Relaxed structures: MnAu5Al

In MnAu5Al, every Au atom was replaced by Ni, Cu or Ag. Each began in the structure of MnAu5Al, and the atoms and the lattice relaxed within its symmetry.

MnAu5Al (P4/mmm), spin-polarized, relaxed in r2SCAN:
{"group": "P4/mmm", "cell": {"a": 4.25, "c": 6.847}, "sites": [["Al", "1d", 0.5, 0.5, 0.5], ["Au", "1c", 0.5, 0.5, 0], ["Au", "4i", 0, 0.5, 0.2829], ["Mn", "1a", 0, 0, 0]]}

MnAu5Al (P4/mmm), spin-polarized, relaxed in HSE06:
{"group": "P4/mmm", "cell": {"a": 4.3, "c": 6.765}, "sites": [["Al", "1d", 0.5, 0.5, 0.5], ["Au", "1c", 0.5, 0.5, 0], ["Au", "4i", 0, 0.5, 0.2837], ["Mn", "1a", 0, 0, 0]]}

MnAu5Al (P4/mmm), spin-polarized, relaxed in HSE12:
{"group": "P4/mmm", "cell": {"a": 4.306, "c": 6.751}, "sites": [["Al", "1d", 0.5, 0.5, 0.5], ["Au", "1c", 0.5, 0.5, 0], ["Au", "4i", 0, 0.5, 0.284], ["Mn", "1a", 0, 0, 0]]}

MnNi5Al (started in P4/mmm), spin-polarized, not the ground state, relaxed in HSE06 (doubtful):
{"group": "I4/mmm", "cell": {"a": 5.202, "c": 12.979}, "sites": [["Al", "4d", 0, 0.5, 0.25], ["Mn", "2a", 0, 0, 0], ["Mn", "2b", 0, 0, 0.5], ["Ni", "4c", 0, 0.5, 0], ["Ni", "16m", 0.2493, 0.2493, 0.3635]]}

MnCu5Al (P4/mmm), spin-polarized, not the ground state, relaxed in r2SCAN:
{"group": "P4/mmm", "cell": {"a": 3.54, "c": 7.524}, "sites": [["Al", "1d", 0.5, 0.5, 0.5], ["Cu", "1c", 0.5, 0.5, 0], ["Cu", "4i", 0, 0.5, 0.2569], ["Mn", "1a", 0, 0, 0]]}

MnCu5Al (P4/mmm), spin-polarized, not the ground state, relaxed in HSE06:
{"group": "P4/mmm", "cell": {"a": 3.604, "c": 7.62}, "sites": [["Al", "1d", 0.5, 0.5, 0.5], ["Cu", "1c", 0.5, 0.5, 0], ["Cu", "4i", 0, 0.5, 0.2606], ["Mn", "1a", 0, 0, 0]]}

MnCu5Al (P4/mmm), spin-polarized, not the ground state, relaxed in HSE12:
{"group": "P4/mmm", "cell": {"a": 3.608, "c": 7.638}, "sites": [["Al", "1d", 0.5, 0.5, 0.5], ["Cu", "1c", 0.5, 0.5, 0], ["Cu", "4i", 0, 0.5, 0.2613], ["Mn", "1a", 0, 0, 0]]}

MnAg5Al (P4/mmm), spin-polarized, relaxed in r2SCAN:
{"group": "P4/mmm", "cell": {"a": 4.338, "c": 6.65}, "sites": [["Ag", "1c", 0.5, 0.5, 0], ["Ag", "4i", 0, 0.5, 0.2784], ["Al", "1d", 0.5, 0.5, 0.5], ["Mn", "1a", 0, 0, 0]]}

MnAg5Al (P4/mmm), spin-polarized, relaxed in HSE06:
{"group": "P4/mmm", "cell": {"a": 4.381, "c": 6.715}, "sites": [["Ag", "1c", 0.5, 0.5, 0], ["Ag", "4i", 0, 0.5, 0.2806], ["Al", "1d", 0.5, 0.5, 0.5], ["Mn", "1a", 0, 0, 0]]}

MnAg5Al (P4/mmm), spin-polarized, relaxed in HSE12:
{"group": "P4/mmm", "cell": {"a": 4.412, "c": 6.64}, "sites": [["Ag", "1c", 0.5, 0.5, 0], ["Ag", "4i", 0, 0.5, 0.2803], ["Al", "1d", 0.5, 0.5, 0.5], ["Mn", "1a", 0, 0, 0]]}

MnCu5Al (P4/mmm), held on the lattice of MnAu5Al, spin-polarized, relaxed in PBEsol:
{"group": "P4/mmm", "cell": {"a": 4.209, "c": 6.784}, "sites": [["Al", "1d", 0.5, 0.5, 0.5], ["Cu", "1c", 0.5, 0.5, 0], ["Cu", "4i", 0, 0.5, 0.2423], ["Mn", "1a", 0, 0, 0]]}

MnCu5Al (P4/mmm), held on the lattice of MnAu5Al, spin-polarized, relaxed in r2SCAN:
{"group": "P4/mmm", "cell": {"a": 4.25, "c": 6.849}, "sites": [["Al", "1d", 0.5, 0.5, 0.5], ["Cu", "1c", 0.5, 0.5, 0], ["Cu", "4i", 0, 0.5, 0.2542], ["Mn", "1a", 0, 0, 0]]}

MnCu5Al (P4/mmm), held on the lattice of MnAu5Al, spin-polarized, relaxed in HSE06:
{"group": "P4/mmm", "cell": {"a": 4.3, "c": 6.765}, "sites": [["Al", "1d", 0.5, 0.5, 0.5], ["Cu", "1c", 0.5, 0.5, 0], ["Cu", "4i", 0, 0.5, 0.2742], ["Mn", "1a", 0, 0, 0]]}

MnCu5Al (P4/mmm), held on the lattice of MnAu5Al, spin-polarized, relaxed in HSE12:
{"group": "P4/mmm", "cell": {"a": 4.306, "c": 6.75}, "sites": [["Al", "1d", 0.5, 0.5, 0.5], ["Cu", "1c", 0.5, 0.5, 0], ["Cu", "4i", 0, 0.5, 0.2774], ["Mn", "1a", 0, 0, 0]]}
